Relaxed structures: CuCrSnS4

In CuCrSnS4, one Sn atom in 4 was replaced by Ga or Hf. All runs used one cell of 28 atoms, in which the atoms and the lattice relaxed.

CuCrSnS4 (Imma), spin-polarized, relaxed in PBEsol (GPAW):
{"group": "Imma", "cell": {"a": 7.0, "b": 7.247, "c": 10.108}, "sites": [["Cr", "4c", 0.25, 0.25, 0.25], ["Cu", "4e", 0, 0.25, 0.6334], ["S", "8h", 0, 0.0212, 0.251], ["S", "8i", 0.2439, 0.25, 0.484], ["Sn", "4a", 0, 0, 0]]}

Ga substituting for Sn in CuCrSnS4 (Imma), 1 in 4, spin-polarized, relaxed in PBEsol (GPAW):
{"group": "P2/m", "cell": {"a": 7.185, "b": 6.946, "c": 10.088, "beta": 90.51}, "sites": [["Cr", "4o", 0.2458, 0.247, 0.2472], ["Cu", "2m", 0.2463, 0, 0.6339], ["Cu", "2n", 0.2546, 0.5, 0.8721], ["Ga", "1a", 0, 0, 0], ["S", "2m", 0.015, 0, 0.2419], ["S", "2m", 0.4788, 0, 0.2515], ["S", "2n", 0.017, 0.5, 0.2481], ["S", "2n", 0.4772, 0.5, 0.2474], ["S", "4o", 0.2412, 0.2494, 0.0153], ["S", "4o", 0.2493, 0.2417, 0.4823], ["Sn", "1d", 0.5, 0, 0], ["Sn", "1f", 0, 0.5, 0.5], ["Sn", "1h", 0.5, 0.5, 0.5]]}

Hf substituting for Sn in CuCrSnS4 (Imma), 1 in 4, spin-polarized, relaxed in PBEsol (GPAW):
{"group": "P2/m", "cell": {"a": 7.231, "b": 7.014, "c": 10.046, "beta": 91.4}, "sites": [["Cr", "4o", 0.2398, 0.2454, 0.2459], ["Cu", "2m", 0.257, 0, 0.6295], ["Cu", "2n", 0.2643, 0.5, 0.8628], ["Hf", "1a", 0, 0, 0], ["S", "2m", 0.0082, 0, 0.2506], ["S", "2m", 0.4717, 0, 0.2509], ["S", "2n", 0.0152, 0.5, 0.2476], ["S", "2n", 0.4669, 0.5, 0.2476], ["S", "4o", 0.2453, 0.2545, 0.0107], ["S", "4o", 0.2496, 0.2443, 0.4823], ["Sn", "1d", 0.5, 0, 0], ["Sn", "1f", 0, 0.5, 0.5], ["Sn", "1h", 0.5, 0.5, 0.5]]}
